Relaxed structures: Sr2RuSnO6

A uniaxial stress strained Sr2RuSnO6 along [110]. Positive strain is tensile. The atoms and the rest of the lattice relaxed, so that the only stress is the imposed one.

Sr2RuSnO6 (I4/m), -0.75% uniaxial strain along [110], spin-polarized, not the ground state, relaxed in PBE (VASP):
{"group": "C2/m", "cell": {"a": 7.966, "b": 8.214, "c": 5.657, "beta": 134.73}, "sites": [["O", "4g", 0, 0.2424, 0], ["O", "4i", 0.1911, 0, 0.4948], ["O", "4i", 0.1951, 0.5, 0.885], ["Ru", "2a", 0, 0, 0], ["Sn", "2b", 0, 0.5, 0], ["Sr", "4h", 0, 0.2503, 0.5]]}

Sr2RuSnO6 (I4/m), +0.75% uniaxial strain along [110], spin-polarized, not the ground state, relaxed in PBE (VASP):
{"group": "C2/m", "cell": {"a": 8.013, "b": 8.178, "c": 5.69, "beta": 134.72}, "sites": [["O", "4g", 0, 0.2421, 0], ["O", "4i", 0.1924, 0, 0.4952], ["O", "4i", 0.1959, 0.5, 0.8871], ["Ru", "2a", 0, 0, 0], ["Sn", "2b", 0, 0.5, 0], ["Sr", "4h", 0, 0.2503, 0.5]]}

Sr2RuSnO6 (I4/m), +1.5% uniaxial strain along [110], spin-polarized, not the ground state, relaxed in PBE (VASP):
{"group": "C2/m", "cell": {"a": 8.005, "b": 8.161, "c": 5.707, "beta": 134.45}, "sites": [["O", "4g", 0, 0.2418, 0], ["O", "4i", 0.1935, 0, 0.4956], ["O", "4i", 0.1956, 0.5, 0.8869], ["Ru", "2a", 0, 0, 0], ["Sn", "2b", 0, 0.5, 0], ["Sr", "4h", 0, 0.2506, 0.5]]}

Sr2RuSnO6 (I4/m), +1.5% uniaxial strain along [110], other dimensions held, spin-polarized, not the ground state, relaxed in PBE (VASP):
{"group": "C2/m", "cell": {"a": 8.027, "b": 8.195, "c": 5.718, "beta": 134.57}, "sites": [["O", "4g", 0, 0.2415, 0], ["O", "4i", 0.1912, 0, 0.8867], ["O", "4i", 0.1976, 0.5, 0.5046], ["Ru", "2a", 0, 0, 0], ["Sn", "2b", 0, 0.5, 0], ["Sr", "4h", 0, 0.2494, 0.5]]}
